Relaxed structures: OsTcO6

A uniaxial stress strained OsTcO6 along [001]. Positive strain is tensile. The atoms and the rest of the lattice relaxed, so that the only stress is the imposed one.

OsTcO6 (P4/mmm), +0.5% uniaxial strain along [001], relaxed in PBEsol (Quantum ESPRESSO):
{"group": "P4/mmm", "cell": {"a": 5.275, "c": 3.745}, "sites": [["O", "1a", 0, 0, 0], ["O", "1c", 0.5, 0.5, 0], ["O", "4k", 0.2498, 0.2498, 0.5], ["Os", "1b", 0, 0, 0.5], ["Tc", "1d", 0.5, 0.5, 0.5]]}

OsTcO6 (P4/mmm), +1% uniaxial strain along [001], relaxed in PBEsol (Quantum ESPRESSO):
{"group": "P4/mmm", "cell": {"a": 5.273, "c": 3.763}, "sites": [["O", "1a", 0, 0, 0], ["O", "1c", 0.5, 0.5, 0], ["O", "4k", 0.2498, 0.2498, 0.5], ["Os", "1b", 0, 0, 0.5], ["Tc", "1d", 0.5, 0.5, 0.5]]}

OsTcO6 (P4/mmm), +1.5% uniaxial strain along [001], relaxed in PBEsol (Quantum ESPRESSO):
{"group": "P4/mmm", "cell": {"a": 5.27, "c": 3.782}, "sites": [["O", "1a", 0, 0, 0], ["O", "1c", 0.5, 0.5, 0], ["O", "4k", 0.2498, 0.2498, 0.5], ["Os", "1b", 0, 0, 0.5], ["Tc", "1d", 0.5, 0.5, 0.5]]}

OsTcO6 (P4/mmm), +1.5% uniaxial strain along [001], other dimensions held, relaxed in PBEsol (Quantum ESPRESSO):
{"group": "P4/mmm", "cell": {"a": 5.278, "c": 3.782}, "sites": [["O", "1a", 0, 0, 0], ["O", "1c", 0.5, 0.5, 0], ["O", "4k", 0.2498, 0.2498, 0.5], ["Os", "1b", 0, 0, 0.5], ["Tc", "1d", 0.5, 0.5, 0.5]]}
